Relaxed structures: ZrTi3Te4P2

One point defect at a time was put into a sheet of ZrTi3Te4P2: P vacancy (next to 4 Ti and 2 Zr); Ti vacancy (site 2 of 3); Ti vacancy (site 3 of 3). The perfect cell has 20 atoms. Its lattice was held, and the atoms relaxed.

A neutral P vacancy (next to 4 Ti and 2 Zr) in a sheet of ZrTi3Te4P2, 20-atom cell, relaxed in PBEsol (GPAW):
19
Lattice="7.261 0 0 -3.6305 6.2949 0 0 0 19.3672" pbc="T T F"
Te 0 2.169 6.441
Te 3.631 2.102 6.489
Te -1.837 5.167 6.519
Te 1.837 5.167 6.519
Ti 3.631 4.1 8.321
Zr 1.797 1.04 8.354
Zr 5.464 1.04 8.354
Ti 0 4.195 8.393
P -1.821 3.205 9.715
P 1.821 3.205 9.715
P 0 6.257 9.751
Ti 3.631 2.113 10.979
Ti 0 2.199 11.027
Ti -1.768 5.232 11.056
Ti 1.768 5.232 11.056
Te 1.79 1.064 12.792
Te 5.471 1.064 12.792
Te 0 4.214 12.838
Te 3.631 4.226 12.802

A neutral Ti vacancy (site 2 of 3) in a sheet of ZrTi3Te4P2, 20-atom cell, relaxed in PBEsol (GPAW):
19
Lattice="7.261 0 0 -3.6305 6.2949 0 0 0 19.3672" pbc="T T F"
Te 0 2.202 6.424
Te 3.631 2.175 6.401
Te -1.81 5.18 6.483
Te 1.81 5.18 6.483
Zr 1.813 1.073 8.333
Zr 5.448 1.073 8.333
Ti 3.631 4.244 8.331
Ti 0 4.21 8.36
P -1.778 3.198 9.743
P 1.778 3.198 9.743
P 0 6.266 9.759
P 3.631 6.284 9.79
Ti 3.631 2.173 10.912
Ti -1.811 5.227 11.046
Ti 1.811 5.227 11.046
Te 0 3.992 12.686
Te 3.631 4.226 12.84
Te 2.191 1.005 12.975
Te 5.071 1.005 12.975

A neutral Ti vacancy (site 3 of 3) in a sheet of ZrTi3Te4P2, 20-atom cell, relaxed in PBEsol (GPAW):
19
Lattice="7.261 0 0 -3.6305 6.2949 0 0 0 19.3672" pbc="T T F"
Te 0.002 2.153 6.412
Te 3.628 2.153 6.412
Te -1.815 5.129 6.499
Te 1.815 5.116 6.486
Zr 1.815 1.011 8.336
Zr 5.446 0.996 8.295
Ti -0.01 4.174 8.37
Ti 3.641 4.174 8.37
P 1.815 3.173 9.718
P -1.815 3.209 9.756
P -0.054 6.193 9.803
P 3.685 6.193 9.803
Ti -0.036 2.079 10.937
Ti 3.666 2.079 10.937
Ti 1.815 5.263 11.016
Te 5.446 1.044 12.825
Te 0.001 4.098 12.797
Te 3.63 4.098 12.797
Te 1.815 1.668 13.054
